Crystal record: Fe8Co4PbGe3 (P-43m)

This crystal was derived from Fe2CoGe (F-43m) by replacing 25% of the Ge by Si in an ordered pattern, then replacing Si by Pb.

Structure relaxed by r2SCAN in our DFT code. Relaxed separately: the hybrid HSE06 (our DFT code), PBEsol (our DFT code) and the machine-learned potential SevenNet-l3i5.

Computing times, on virtual CPUs of a shared AMD EPYC server
Method | k-points | One run
r2SCAN (our DFT code) | 6×6×6 | 3.3 min on 1 CPU
PBEsol (our DFT code) | 6×6×6 | 1.8 min on 1 CPU
r2SCAN (our DFT code, second run) | 6×6×6 | 72 s on 2 CPUs
HSE06 (our DFT code) | 6×6×6 | 2.6 min on 16 CPUs
HISS (our DFT code) | 6×6×6 | 2.4 min on 16 CPUs
SevenNet-l3i5 | n/a | under 1 s on 1 CPU
PBEsol+DMFT (w2dynamics) | 8×8×8 | not given
One run is the wall time to compute the 16-atom cell from scratch, at fixed geometry with those k-points, plus any analysis of its bands, orbitals and charges, which differs between methods. DMFT's k-points and times are for primitive cells, which can have fewer atoms, and one run covers its bands and all the iterations of its loop.

r2SCAN tends to overstate a metal's moments. HSE06 tends to make a metal's bands too wide and its moments too large, so a GGA is often nearer to measurement. The density of states is a broadened average over interpolated bands, and can be 20% or more from the value at the Fermi level itself. The spins were started parallel, and another order may lie lower.

The crystal is cubic, P-43m (No. 215), with a = 5.803 Å. Its sites are Fe 4e (0.259, 0.259, 0.741), 1b (1/2, 1/2, 1/2), 3d (0, 0, 1/2); Co 4e (0.260, 0.260, 0.260); Pb 1a (0, 0, 0); Ge 3c (0, 1/2, 1/2).

Property | Method and value
Formation energy (eV/atom) | r2SCAN gives 0.043, HSE06 gives −0.006, PBEsol gives −0.033, SevenNet-l3i5 gives −0.048
Spin moment per atom (μB) | r2SCAN gives 1.55, HSE06 gives 1.85, PBEsol gives 1.28
Volume per atom (Å³) | r2SCAN gives 12.21, HSE06 gives 12.92, PBEsol gives 11.75, SevenNet-l3i5 gives 12.44
Bulk modulus (GPa) | r2SCAN gives 162, PBEsol gives 207, SevenNet-l3i5 gives 123
Density of states within 0.4 eV of E_F (states/eV per atom) | r2SCAN gives 0.66, HSE06 gives 0.33, PBEsol gives 0.73
Shear modulus (GPa) | r2SCAN gives 67, PBEsol gives 78, SevenNet-l3i5 gives 28

It has no band gap in r2SCAN, and the states at the Fermi level are mainly Fe d and Co d. It has none in HSE06 or HISS either. r2SCAN-L in the program VASP has no result, as it failed a test of convergence. Dynamical mean-field theory (PBEsol+DMFT in w2dynamics; U = 7.3 eV and J = 0.88 eV on Co d; U = 6.6 eV and J = 0.82 eV on Fe d) describes the paramagnet at 600 K. Such results depend on U and J. The paramagnet is a bad metal, in which d electrons of Fe scatter too strongly to form quasiparticles, so it has no mass enhancement. It has unscreened d moments of up to 2.5 μB.

At 0 K, PBEsol finds no imaginary vibration at the zone centre. In r2SCAN it is unstable against its elements.